Relaxed structures: SnGeSi4

Hydrostatic pressure was applied to SnGeSi4. The atoms and the lattice relaxed at each pressure.

SnGeSi4 (P3m1), relaxed in r2SCAN+rVV10 (VASP):
{"group": "P3m1", "cell": {"a": 3.993, "c": 9.821}, "sites": [["Ge", "1b", "1/3", "2/3", 0.9249], ["Si", "1a", 0, 0, 0.2437], ["Si", "1a", 0, 0, 0.4818], ["Si", "1b", "1/3", "2/3", 0.17], ["Si", "1c", "2/3", "1/3", 0.8463], ["Sn", "1c", "2/3", "1/3", 0.5832]]}

SnGeSi4 (P3m1), relaxed in TM (VASP):
{"group": "P3m1", "cell": {"a": 3.974, "c": 9.796}, "sites": [["Ge", "1b", "1/3", "2/3", 0.9252], ["Si", "1a", 0, 0, 0.2429], ["Si", "1a", 0, 0, 0.4807], ["Si", "1b", "1/3", "2/3", 0.17], ["Si", "1c", "2/3", "1/3", 0.847], ["Sn", "1c", "2/3", "1/3", 0.5841]]}

SnGeSi4 (P3m1), at 2 GPa, relaxed in r2SCAN+rVV10 (VASP):
{"group": "P3m1", "cell": {"a": 3.961, "c": 9.749}, "sites": [["Ge", "1b", "1/3", "2/3", 0.9249], ["Si", "1a", 0, 0, 0.2434], ["Si", "1a", 0, 0, 0.4815], ["Si", "1b", "1/3", "2/3", 0.17], ["Si", "1c", "2/3", "1/3", 0.8465], ["Sn", "1c", "2/3", "1/3", 0.5837]]}

SnGeSi4 (P3m1), at 2 GPa, relaxed in TM (VASP):
{"group": "P3m1", "cell": {"a": 3.946, "c": 9.723}, "sites": [["Ge", "1b", "1/3", "2/3", 0.9253], ["Si", "1a", 0, 0, 0.2426], ["Si", "1a", 0, 0, 0.4804], ["Si", "1b", "1/3", "2/3", 0.1703], ["Si", "1c", "2/3", "1/3", 0.8472], ["Sn", "1c", "2/3", "1/3", 0.5841]]}

SnGeSi4 (P3m1), at 4 GPa, relaxed in TM (VASP):
{"group": "P3m1", "cell": {"a": 3.912, "c": 9.673}, "sites": [["Ge", "1b", "1/3", "2/3", 0.9253], ["Si", "1a", 0, 0, 0.2415], ["Si", "1a", 0, 0, 0.4794], ["Si", "1b", "1/3", "2/3", 0.1697], ["Si", "1c", "2/3", "1/3", 0.8478], ["Sn", "1c", "2/3", "1/3", 0.5864]]}

SnGeSi4 (P3m1), at 8 GPa, relaxed in r2SCAN (VASP):
{"group": "P3m1", "cell": {"a": 3.889, "c": 9.587}, "sites": [["Ge", "1b", "1/3", "2/3", 0.925], ["Si", "1a", 0, 0, 0.2425], ["Si", "1a", 0, 0, 0.4807], ["Si", "1b", "1/3", "2/3", 0.1701], ["Si", "1c", "2/3", "1/3", 0.847], ["Sn", "1c", "2/3", "1/3", 0.5847]]}

SnGeSi4 (P3m1), at 8 GPa, relaxed in PBEsol (Quantum ESPRESSO):
{"group": "P3m1", "cell": {"a": 3.875, "c": 9.558}, "sites": [["Ge", "1b", "1/3", "2/3", 0.9251], ["Si", "1a", 0, 0, 0.2416], ["Si", "1a", 0, 0, 0.48], ["Si", "1b", "1/3", "2/3", 0.1703], ["Si", "1c", "2/3", "1/3", 0.8475], ["Sn", "1c", "2/3", "1/3", 0.5855]]}

SnGeSi4 (P3m1), at 8 GPa, relaxed in TM (VASP):
{"group": "P3m1", "cell": {"a": 3.863, "c": 9.556}, "sites": [["Ge", "1b", "1/3", "2/3", 0.9259], ["Si", "1a", 0, 0, 0.241], ["Si", "1a", 0, 0, 0.4787], ["Si", "1b", "1/3", "2/3", 0.1703], ["Si", "1c", "2/3", "1/3", 0.848], ["Sn", "1c", "2/3", "1/3", 0.5861]]}
